Orthorhombic HgZn2SSe2 from first principles

The starting structure is that of ZnSe (F-43m), with 1/3 of the Se replaced by S and 1/3 of the Zn replaced by Hg in one ordered arrangement.

We optimised the atoms and lattice with plane-wave PBE in VASP, keeping the symmetry. For comparison we relaxed it with the machine-learned potential MACE-MPA-0.

Computing times, on virtual CPUs of a shared server
Method | k-points | One run
PBE (VASP) | 10×10×10 | 3.1 min on 8 CPUs
MACE-MPA-0 | n/a | 1.1 s on 1 CPU
One run is the wall time to compute the 6-atom cell from scratch, at fixed geometry with those k-points, plus any analysis of its bands, orbitals and charges, which differs between methods.

Spin-orbit coupling is left out of the properties listed below, though the crystal holds Hg. The formation energy's elemental references include the S8 molecule.

data_HgZn2SSe2
_symmetry_space_group_name_H-M 'Imm2'
_symmetry_Int_Tables_number 44
_cell_length_a 4.077
_cell_length_b 4.111
_cell_length_c 17.628
_cell_angle_alpha 90
_cell_angle_beta 90
_cell_angle_gamma 90
loop_
_atom_site_label
_atom_site_fract_x
_atom_site_fract_y
_atom_site_fract_z
S1 0 0.5 0.0957
Zn1 0 0 0.6668
Zn2 0 0 0.3278
Se1 0.5 0 0.2469
Se2 0 0.5 0.407
Hg1 0 0 0.0059

Hg has 2 S at 2.59 and 2 Se at 2.68 Å.

Band gap (eV): PBE gives 0.33
Formation energy (eV/atom): PBE gives −0.525, MACE-MPA-0 gives −0.542
Volume per atom (Å³): PBE gives 24.63, MACE-MPA-0 gives 24.72
Bulk modulus (GPa): MACE-MPA-0 gives 54

In PBE the gap is direct; the valence edge is mainly Se p; the conduction edge is mainly Zn s, Hg s and Se s.

At 0 K, MACE-MPA-0 finds no imaginary vibration in a supercell of 24 atoms.